YSc4N5 (I4/m)

The starting structure is that of ScN (Fm-3m), with 1/5 of the Sc replaced by Y in one ordered arrangement.

We optimised the atoms and lattice with plane-wave PBEsol, keeping the symmetry. We then ran the hybrid HSE06 on the result. For comparison we relaxed it with the machine-learned potential PET-MAD-S 1.6 and r2SCAN.

Computing times, on virtual CPUs of a shared Intel Xeon (Granite Rapids) server
Method | k-points | One run
PBEsol | 6×6×6 | 38 s on 1 CPU
r2SCAN | 6×6×6 | 23 s on 1 CPU
HSE06 | 4×4×4 | 4.3 min on 1 CPU
PET-MAD-S 1.6 | n/a | under 1 s on 1 CPU
One run is the wall time to compute the 10-atom cell from scratch, at fixed geometry with those k-points, plus any analysis of its bands, orbitals and charges, which differs between methods.

The crystal is tetragonal (I4/m). Its primitive cell in POSCAR format:
YSc4N5
1.0
-0.9354 2.0829 -5.0843
-0.9354 2.0829 5.0843
5.5735 0 0
N Sc Y
5 4 1
Direct
0.5 0.5 0
0.8965 0.691 0.5875
0.309 0.8965 0.2055
0.691 0.1035 0.7945
0.1035 0.309 0.4125
0.599 0.8025 0.4015
0.401 0.1975 0.5985
0.8025 0.401 0.2034
0.1975 0.599 0.7966
0 0 0

Y has 6 N at 2.28 to 2.34 Å; Sc has 6 N at 2.19 to 2.29 Å.

Property | PBEsol | HSE06 | PET-MAD-S 1.6 | r2SCAN
Band gap (eV) | 0.00 | 0.94 | n/a | 0.42
Formation energy (eV/atom) | −1.981 | n/a | −2.136 | −2.106
Volume per atom (Å³) | 11.80 | n/a | 11.99 | 12.07
Bulk modulus (GPa) | 200 | n/a | 180 | 200
Harmonic-mean hole mass (m_e) | n/a | n/a | n/a | 0.36
Shear modulus (GPa) | n/a | n/a | 151 | 154
Debye temperature from elasticity (K) | n/a | n/a | 813 | 824
Highest TO phonon at Γ (cm⁻¹) | 567 | n/a | 567 | 578

It has no band gap in PBEsol.

At 0 K, PBEsol finds no imaginary vibration at the zone centre.